Relaxed structures: In2Bi

Films of In2Bi with (11-20) faces were cut to different thicknesses. Each has the bulk's composition, and bare surfaces. The in-plane lattice was held at the bulk's, and all atoms relaxed.

In2Bi (P63/mmc), relaxed in PBE (GPAW):
{"group": "P6_3/mmc", "cell": {"a": 5.499, "c": 6.754}, "sites": [["Bi", "2c", "1/3", "2/3", 0.25], ["In", "2a", 0, 0, 0], ["In", "2d", "1/3", "2/3", 0.75]]}

The (11-20) surface of In2Bi (P63/mmc), 5.5 Å film, relaxed in PBE (GPAW):
12
Lattice="6.7541 0 0 0 9.5243 0 0 0 15.7575" pbc="T T F"
In 1.689 1.588 6.526
Bi 5.066 1.637 6.48
Bi 1.689 7.887 6.48
In 5.066 7.936 6.526
In 0 4.762 6.63
In 3.377 4.762 6.63
In 0 0 9.127
In 3.377 0 9.127
In 5.066 3.174 9.232
In 1.689 6.35 9.232
Bi 1.689 3.125 9.277
Bi 5.066 6.399 9.277

The (11-20) surface of In2Bi (P63/mmc), 8.3 Å film, relaxed in PBE (GPAW):
18
Lattice="6.7541 0 0 0 9.5243 0 0 0 18.515" pbc="T T F"
In 1.689 1.584 6.507
In 5.066 7.94 6.507
Bi 5.066 1.607 6.621
In 0 4.762 6.598
In 3.377 4.762 6.598
Bi 1.689 7.917 6.621
In 0 0 9.258
In 3.377 0 9.258
In 5.066 3.076 9.258
Bi 1.689 3.339 9.258
Bi 5.066 6.185 9.258
In 1.689 6.448 9.258
Bi 5.066 1.607 11.894
In 0 4.762 11.917
In 3.377 4.762 11.917
Bi 1.689 7.917 11.894
In 1.689 1.584 12.008
In 5.066 7.94 12.008

The (11-20) surface of In2Bi (P63/mmc), 11.0 Å film, relaxed in PBE (GPAW):
24
Lattice="6.7541 0 0 0 9.5243 0 0 0 21.2725" pbc="T T F"
Bi 5.066 1.661 6.437
Bi 1.689 7.863 6.437
In 1.689 1.577 6.527
In 0 4.762 6.546
In 3.377 4.762 6.546
In 5.066 7.947 6.527
In 0 0 9.099
In 3.377 0 9.099
In 5.066 3.117 9.196
In 1.689 6.407 9.196
Bi 1.689 3.225 9.308
Bi 5.066 6.299 9.308
Bi 5.066 1.537 11.965
Bi 1.689 7.987 11.965
In 1.689 1.645 12.077
In 5.066 7.88 12.077
In 0 4.762 12.173
In 3.377 4.762 12.173
In 0 0 14.727
In 3.377 0 14.727
In 5.066 3.185 14.746
In 1.689 6.34 14.746
Bi 1.689 3.101 14.835
Bi 5.066 6.423 14.835
